Crystal record: HfVW2Si4 (Pmm2)

This crystal was derived from HfTiMo2Si4 (Pmm2; itself made from TiSi by substitution) by replacing Mo by W, then replacing Ti by V.

Method
Structure relaxed by r2SCAN in the program VASP. Relaxed separately: PBE (VASP) and the machine-learned potential PET-OMat-S.

Computing times, on virtual CPUs of a shared server
Method | k-points | One run
r2SCAN (VASP) | 12×5×7 | not given
r2SCAN (GPAW) | 12×5×7 | 2.8 min on 8 CPUs
PBE (VASP) | 12×5×7 | not given
SCAN (GPAW) | 12×5×7 | 2.9 min on 8 CPUs
PET-OMat-S | n/a | under 1 s on 1 CPU
One run is the wall time to compute the 8-atom cell from scratch, at fixed geometry with those k-points, plus any analysis of its bands, orbitals and charges, which differs between methods.

The density of states is a broadened average over interpolated bands, and can be 20% or more from the value at the Fermi level itself.

Structure
data_HfVW2Si4
_symmetry_space_group_name_H-M 'Pmm2'
_symmetry_Int_Tables_number 25
_cell_length_a 3.028
_cell_length_b 7.709
_cell_length_c 5.174
_cell_angle_alpha 90
_cell_angle_beta 90
_cell_angle_gamma 90
loop_
_atom_site_label
_atom_site_fract_x
_atom_site_fract_y
_atom_site_fract_z
Si1 0 0.2371 0.6457
Si2 0.5 0.2482 0.1176
V1 0 0.5 0.9703
W1 0.5 0 0.4661
W2 0 0 0.9723
Hf1 0.5 0.5 0.4708

Properties
Property | r2SCAN | PBE | PET-OMat-S
Formation energy (eV/atom) | −0.132 | −0.177 | −0.181
Volume per atom (Å³) | 15.09 | 15.29 | 15.33
Bulk modulus (GPa) | n/a | n/a | 176
Density of states at E_F (states/eV per atom) | 0.51 | 0.56 | n/a

It has no band gap in r2SCAN, and the states at the Fermi level are mainly V d and W d.

Stability
At 0 K, PET-OMat-S finds no imaginary vibration in a supercell of 64 atoms.